Magnetic moments of Y3Cr2Si3 (Cmcm)

The starting structure is that of Dy3Fe2Si3 (Cmcm), with Fe replaced by Cr, and Dy replaced by Y.

VASP relaxed the atoms and the lattice in PBE, with PBE PAW potentials (Si, Cr_pv, Y_sv), a 520 eV cutoff, Gaussian smearing of 0.1 eV and 7×7×2 k-points along the computed cell's own vectors. The spins are collinear and spin–orbit coupling is left out, so no moment has an orbital part. An atom's moment is the part within a sphere round it, so the atoms' moments needn't add up to the cell's. In a test, such moments on V to Ni lay typically 0.2 to 0.4 μB from measured ordered moments. In a test, a search of spin orders like the one below ended with antiparallel spins for three in four known antiferromagnets, and with parallel ones for seven in eight ferromagnets.

Computing times, on virtual CPUs of a shared Intel Xeon server
Method | k-points | Work | Runs | Total CPU time
PBE (VASP) | 7×7×2 | 1 cell of 16 atoms, relaxed | 5 | 4.3 h
A total includes any relaxation, mostly from another method's geometry, and further runs for band edges, spin states, other properties or references, whose cells and meshes can differ.

The PBE formation energy is against the pure elements, each relaxed by the same method, and has no fitted corrections. In a test on known compounds, such values lay typically 0.05 eV per atom from measured enthalpies, and over 0.18 in one case of ten. It doesn't show whether the crystal is stable against other compounds.

Net spin moment of the 16-atom cell: PBE gives 9.42 μB
Formation energy: PBE gives −0.538 eV/atom
Volume: PBE gives 19.63 Å³ per atom

In PBE the state given has parallel spins, and no gap or one of under 0.1 eV. Its spins started with sizes of 3 μB on Cr. The crystal was first relaxed from a start with parallel spins, and two other patterns of signs were then tried at that geometry. The first state is the one given. The nearest other had antiparallel spins that cancel, and lay 12 meV per atom of Cr above it. An order that wasn't tried may lie lower. The relaxation kept the symmetry of the atoms and their starting spins. Any distortions of under 0.02 Å were then averaged out.

The crystal is orthorhombic (Cmcm). Its 16-atom cell in fractional coordinates:
a, b, c = 5.847, 5.847, 13.792 Å; α, β, γ = 90°, 90°, 138.24°
Si 0.8867 0.1133 0.0391
Si 0.1133 0.8867 0.9609
Si 0.1133 0.8867 0.5391
Si 0.8867 0.1133 0.4609
Si 0.8307 0.1693 0.75
Si 0.1693 0.8307 0.25
Cr 0.2822 0.7178 0.4201
Cr 0.7178 0.2822 0.5799
Cr 0.7178 0.2822 0.9201
Cr 0.2822 0.7178 0.0799
Y 0.5757 0.4243 0.1146
Y 0.4243 0.5757 0.8854
Y 0.4243 0.5757 0.6146
Y 0.5757 0.4243 0.3854
Y 0.1398 0.8602 0.75
Y 0.8602 0.1398 0.25

Spin moments in μB, in the same order of atoms:
PBE: −0.07 −0.07 −0.07 −0.07 −0.05 −0.05 2.39 2.39 2.39 2.39 −0.01 −0.01 −0.01 −0.01 −0.10 −0.10